Computed properties of RuOs3GeSn3 (P1)

This crystal was built from Ru4GeSi3 (R3; itself made from RuSi by substitution) by replacing Si by Sn, then replacing 75% of the Ru by Os in an ordered pattern.

PBEsol: plane-wave DFT (Quantum ESPRESSO), gave the structure
MACE-MPA-0: machine-learned potential, relaxed for itself

Computing times, on virtual CPUs of a shared server
Method | k-points | One run
PBEsol (Quantum ESPRESSO) | 5×5×5 | 4.1 min on 8 CPUs
SCAN (VASP) | 5×5×5 | not given
HSE06 (VASP) | 3×3×3 | not given
MACE-MPA-0 | n/a | under 1 s on 1 CPU
One run is the wall time to compute the 8-atom cell from scratch, at fixed geometry with those k-points, plus any analysis of its bands, orbitals and charges, which differs between methods.

A review of the runs doubts the band gap from PBEsol (Quantum ESPRESSO), as a threshold in the analysis may have set a very small gap to zero, or decided whether a gap counts as direct.

Property | Method and value
Formation energy (eV/atom) | PBEsol gives 0.249, MACE-MPA-0 gives 0.195
Volume per atom (Å³) | PBEsol gives 16.47, MACE-MPA-0 gives 16.75
Bulk modulus (GPa) | MACE-MPA-0 gives 167

It has no band gap in PBEsol. Local-orbital PBE in the program CP2K disagrees on the formation energy, giving 0.438 eV/atom.

At 0 K, MACE-MPA-0 finds no imaginary vibration in a supercell of 64 atoms. In PBEsol it is unstable against its elements.

data_RuOs3GeSn3
_symmetry_space_group_name_H-M 'P1'
_symmetry_Int_Tables_number 1
_cell_length_a 5.082
_cell_length_b 5.085
_cell_length_c 5.104
_cell_angle_alpha 91.4
_cell_angle_beta 91.03
_cell_angle_gamma 91.38
loop_
_atom_site_label
_atom_site_fract_x
_atom_site_fract_y
_atom_site_fract_z
Sn1 0.6563 0.8368 0.1546
Sn2 0.8341 0.1573 0.6649
Sn3 0.1597 0.6597 0.8339
Ge1 0.3383 0.3319 0.3344
Ru1 0.3603 0.1457 0.8763
Os1 0.6303 0.629 0.6248
Os2 0.1414 0.8757 0.3612
Os3 0.8797 0.3639 0.1498